SrPtPdGa2 (I-4m2)

This crystal was derived from SrIrPdGa2 (I-4m2) by replacing Ir by Pt.

We optimised the atoms and lattice with plane-wave PBEsol, keeping the symmetry. For comparison we relaxed it with the machine-learned potential PET-OMAD-S.

Computing times, on virtual CPUs of a shared AMD EPYC server
Method | k-points | One run
PBEsol | 9×9×9 | 76 s on 1 CPU
r2SCAN | 9×9×9 | 78 s on 1 CPU
HSE06 | 7×7×7 | 1.9 min on 4 CPUs
PET-OMAD-S | n/a | under 1 s on 1 CPU
PBEsol+DMFT (w2dynamics) | 10×10×10 | not given
One run is the wall time to compute the 5-atom cell from scratch, at fixed geometry with those k-points, plus any analysis of its bands, orbitals and charges, which differs between methods. DMFT's k-points and times are for primitive cells, which can have fewer atoms, and one run covers its bands and all the iterations of its loop.

The plasma energy is the unscreened one, from the bands' slopes on the Fermi surface, which was sampled on a fine grid of its own, and not on the k-mesh. It is not the plasmon's energy, which is shifted by transitions between bands. Among metals that have been measured, Drude fits to optical data mostly come within 10% of such values for simple and noble metals. They are up to about 40% lower for transition metals and their compounds, and lower still for strongly correlated ones. The mean over directions is a root mean square. Spin-orbit coupling can matter with Pt: in tests on metals with 5d elements, it lowered the plasma energy by 5% typically and 17% at most. The product ρλ of resistivity and mean free path follows from the Fermi surface alone, which was sampled on a fine grid of its own, and not on the k-mesh. It assumes one mean free path λ for all electrons, and gives neither ρ nor λ by itself. The smaller it is, the less resistivity a thin film's or wire's surfaces add. As a guide to real films it is rough: among metals that have been measured, fits to resistivity against thickness match it for some, and are larger for most, at times tenfold. The mean over directions is a harmonic one. Spin-orbit coupling can matter with Pt: in tests on W and Pt, it raised ρλ by 10 to 25%.

Formation energy (eV/atom): PBEsol gives −0.758, PET-OMAD-S gives −0.751
Volume per atom (Å³): PBEsol gives 19.31, PET-OMAD-S gives 19.56
Drude plasma energy (mean over directions), in eV: PBEsol gives 4.35
Resistivity times mean free path, ρλ (mean over directions), in 10⁻¹⁶ Ω m²: PBEsol gives 14.9

It has no band gap in PBEsol. It has none in HSE06 either. Dynamical mean-field theory (PBEsol+DMFT in w2dynamics; U = 5.1 eV and J = 0.7 eV on Pd d) describes the paramagnet at 600 K. Such results depend on U and J. The paramagnet is a Fermi liquid. It has a mass enhancement of 1.0 and no large unscreened d moment.

At 0 K, PBEsol finds almost no stiffness against one strain.

data_SrPtPdGa2
_symmetry_space_group_name_H-M 'I-4m2'
_symmetry_Int_Tables_number 119
_cell_length_a 4.241
_cell_length_b 4.241
_cell_length_c 10.739
_cell_angle_alpha 90
_cell_angle_beta 90
_cell_angle_gamma 90
loop_
_atom_site_label
_atom_site_fract_x
_atom_site_fract_y
_atom_site_fract_z
Ga1 0 0 0.3751
Sr1 0 0 0
Pd1 0.5 0 0.25
Pt1 0 0.5 0.25